Relaxed structures: AgAuCuSn

Films of AgAuCuSn with (11-20) faces were cut to different thicknesses. Each has the bulk's composition, and bare surfaces. The in-plane lattice was held at the bulk's, and all atoms relaxed.

AgAuCuSn (P3m1), relaxed in PBEsol (Quantum ESPRESSO):
{"group": "P3m1", "cell": {"a": 4.171, "c": 5.068}, "sites": [["Ag", "1c", "2/3", "1/3", 0.2906], ["Au", "1b", "1/3", "2/3", 0.003], ["Cu", "1b", "1/3", "2/3", 0.4991], ["Sn", "1a", 0, 0, 0.7072]]}

The (11-20) surface of AgAuCuSn (P3m1), 4.2 Å film, relaxed in PBEsol (Quantum ESPRESSO):
8
Lattice="7.2248 0 0 0 5.0684 0 0 0 15.0892" pbc="T T F"
Cu 6.034 2.531 6.343
Au 6.047 5.063 6.549
Sn 3.632 1.558 6.639
Ag 1.145 3.519 6.674
Ag 4.757 3.519 8.415
Sn 0.019 1.558 8.45
Au 2.434 5.063 8.54
Cu 2.422 2.531 8.746

The (11-20) surface of AgAuCuSn (P3m1), 6.3 Å film, relaxed in PBEsol (Quantum ESPRESSO):
12
Lattice="7.2248 0 0 0 5.0684 0 0 0 17.1783" pbc="T T F"
Sn 3.607 1.782 6.44
Cu 6.164 2.373 6.425
Au 5.671 4.94 6.556
Ag 0.938 3.865 7.034
Au 2.952 0.03 8.589
Sn 0.16 1.211 8.589
Cu 2.472 2.569 8.589
Ag 5.006 3.217 8.589
Ag 0.938 3.865 10.144
Au 5.671 4.94 10.622
Sn 3.607 1.782 10.739
Cu 6.164 2.373 10.754

The (11-20) surface of AgAuCuSn (P3m1), 8.4 Å film, relaxed in PBEsol (Quantum ESPRESSO):
16
Lattice="7.2248 0 0 0 5.0684 0 0 0 19.2675" pbc="T T F"
Sn 3.581 1.485 6.448
Cu 5.971 2.554 6.479
Au 5.931 0.012 6.574
Ag 1.077 3.643 6.699
Sn 0.037 1.462 8.564
Cu 2.484 2.522 8.561
Au 2.532 5.043 8.578
Ag 4.878 3.554 8.659
Ag 1.265 3.554 10.608
Sn 3.65 1.462 10.703
Cu 6.097 2.522 10.707
Au 6.144 5.043 10.69
Ag 4.69 3.643 12.568
Au 2.318 0.012 12.693
Sn 7.194 1.485 12.819
Cu 2.358 2.554 12.788
